Relaxed structures: InGaN2

Biaxial strain was applied to InGaN2 in the (0001) plane. Positive strain is tensile. Indices refer to the conventional cell of the ordered crystal (R3m). The atoms and the rest of the lattice relaxed, so that the only stress is the imposed one.

InGaN2 (R3m), -1.2% biaxial strain in the (0001) plane, relaxed in PBE (VASP):
{"group": "R3m", "cell": {"a": 3.353, "c": 16.837}, "sites": [["Ga", "3a", 0, 0, 0.5013], ["In", "3a", 0, 0, 0.0011], ["N", "3a", 0, 0, 0.1311], ["N", "3a", 0, 0, 0.6165]]}

InGaN2 (R3m), -2.4% biaxial strain in the (0001) plane, relaxed in PBE (VASP):
{"group": "R3m", "cell": {"a": 3.313, "c": 16.943}, "sites": [["Ga", "3a", 0, 0, 0.5016], ["In", "3a", 0, 0, 0.0018], ["N", "3a", 0, 0, 0.1308], ["N", "3a", 0, 0, 0.6158]]}

InGaN2 (R3m), -3.6% biaxial strain in the (0001) plane, relaxed in PBE (VASP):
{"group": "R3m", "cell": {"a": 3.272, "c": 17.05}, "sites": [["Ga", "3a", 0, 0, 0.4981], ["In", "3a", 0, 0, 0.9975], ["N", "3a", 0, 0, 0.3849], ["N", "3a", 0, 0, 0.8696]]}

InGaN2 (R3m), -3.6% biaxial strain in the (0001) plane, other dimensions held, relaxed in PBE (VASP):
{"group": "R3m", "cell": {"a": 3.272, "c": 16.733}, "sites": [["Ga", "3a", 0, 0, 0.4986], ["In", "3a", 0, 0, 0.9978], ["N", "3a", 0, 0, 0.3845], ["N", "3a", 0, 0, 0.8691]]}
